Orthorhombic ZrPb2 from first principles

This crystal was modelled from TaSn2 (Fddd) by replacing Sn by Pb, then replacing Ta by Zr.

VASP relaxed the cell in r2SCAN, with PBE PAW potentials (Zr_sv, Pb_d), a 500 eV cutoff, Gaussian smearing of 0.1 eV. That geometry also served for rMS-RPBEl (VASP). A copy was also relaxed with PBEsol (VASP) and the machine-learned potential SevenNet-l3i5.

Computing times, on virtual CPUs of a shared Intel Xeon server
Method | k-points | One run
r2SCAN (VASP) | 7×7×7 | not given
r2SCAN (GPAW) | 7×7×7 | 43 min on 8 CPUs
PBEsol (VASP) | 7×7×7 | not given
rMS-RPBEl (VASP) | 7×7×7 | not given
SevenNet-l3i5 | n/a | under 1 s on 1 CPU
One run is the wall time to compute the 12-atom cell from scratch, at fixed geometry with those k-points, plus any analysis of its bands, orbitals and charges, which differs between methods.

rMS-RPBEl is a regularised meta-GGA “made simple”, meant for molecules on metals. The density of states is a broadened average over interpolated bands, and can be 20% or more from the value at the Fermi level itself.

Formation energy (eV/atom): r2SCAN gives −0.193, PBEsol gives −0.144, SevenNet-l3i5 gives −0.142
Volume per atom (Å³): r2SCAN gives 27.46, PBEsol gives 26.32, SevenNet-l3i5 gives 27.71
Bulk modulus (GPa): SevenNet-l3i5 gives 66
Density of states within 0.4 eV of E_F (states/eV per atom): r2SCAN gives 0.58, PBEsol gives 0.66, rMS-RPBEl gives 0.63

It has no band gap in r2SCAN, and the states at the Fermi level are mainly Zr d and Pb p. The force field EAM has no result, as it relaxes the crystal to another structure.

At 0 K, SevenNet-l3i5 finds no imaginary vibration in a supercell of 48 atoms.

The crystal is orthorhombic (Fddd). Its primitive cell in POSCAR format:
ZrPb2
1.0
0 0 6.0559
-5.3078 0 -3.0279
0 -10.2506 -3.0279
Pb Zr
8 4
Direct
0.0809 0.1618 0.5
0.6691 0.3382 0
0.4191 0.8382 0.5
0.3309 0.6618 0
0.8447 0.5 0.6894
0.9053 0 0.8106
0.6553 0.5 0.3106
0.0947 0 0.1894
0.1229 0.5 0.2459
0.6271 0 0.2541
0.3771 0.5 0.7541
0.3729 0 0.7459